Cubic V3CrRu4 from first principles

V3CrRu4 was modelled from VRu (P4/mmm) by replacing 25% of the V by Cr in an ordered pattern.

The geometry is from PBEsol (420 eV cutoff) under symmetry constraints. Values from the machine-learned potential PET-OMat-S and r2SCAN follow a separate relaxation.

Computing times, on virtual CPUs of a shared AMD EPYC server
Method | k-points | One run
PBEsol | 9×9×9 | 38 s on 1 CPU
r2SCAN | 9×9×9 | 38 s on 1 CPU
PET-OMat-S | n/a | under 1 s on 1 CPU
PBEsol+DMFT (w2dynamics) | 12×12×12 | not given
One run is the wall time to compute the 8-atom cell from scratch, at fixed geometry with those k-points, plus any analysis of its bands, orbitals and charges, which differs between methods. DMFT's k-points and times are for primitive cells, which can have fewer atoms, and one run covers its bands and all the iterations of its loop.

The density of states is a broadened average over interpolated bands, and can be 20% or more from the value at the Fermi level itself. Bulk V3CrRu4 was computed with parallel spins. At its relaxed geometry under PBEsol, the lower of two antiparallel starts ends about 80 meV per magnetic atom higher, and no other order was tried.

Property | Method and value
Formation energy (eV/atom) | PBEsol gives −0.129, PET-OMat-S gives −0.134
Spin moment per atom (μB) | PBEsol gives 0.43, r2SCAN gives 0.56
Volume per atom (Å³) | PBEsol gives 13.08, PET-OMat-S gives 13.54
Bulk modulus (GPa) | PBEsol gives 267, PET-OMat-S gives 210
Density of states within 0.4 eV of E_F (states/eV per atom) | PBEsol gives 1.29, r2SCAN gives 0.90
Shear modulus (GPa) | PBEsol gives 102, PET-OMat-S gives 77
Debye temperature from elasticity (K) | PBEsol gives 460, PET-OMat-S gives 404

It has no band gap in PBEsol, and the states at the Fermi level are mainly V d and Ru d. The hybrid HSE06 in a DFT program has no result, as its electronic state failed the program's own checks. Dynamical mean-field theory (PBEsol+DMFT in w2dynamics; U = 4.5 eV and J = 0.7 eV on Cr d; U = 4.7 eV and J = 0.62 eV on Ru d; U = 4.9 eV and J = 0.64 eV on V d) describes the paramagnet at 600 K. Such results depend on U and J. The paramagnet is a bad metal, in which d electrons of Cr scatter too strongly to form quasiparticles, so it has no mass enhancement. It has unscreened d moments of up to 2.5 μB.

At 0 K, PBEsol finds it unstable, with imaginary vibration at the zone centre (down to 85i cm⁻¹).

data_V3CrRu4
_symmetry_space_group_name_H-M 'Im-3m'
_symmetry_Int_Tables_number 229
_cell_length_a 5.937
_cell_length_b 5.937
_cell_length_c 5.937
_cell_angle_alpha 90
_cell_angle_beta 90
_cell_angle_gamma 90
loop_
_atom_site_label
_atom_site_fract_x
_atom_site_fract_y
_atom_site_fract_z
Cr1 0 0 0
V1 0 0 0.5
Ru1 0.25 0.25 0.25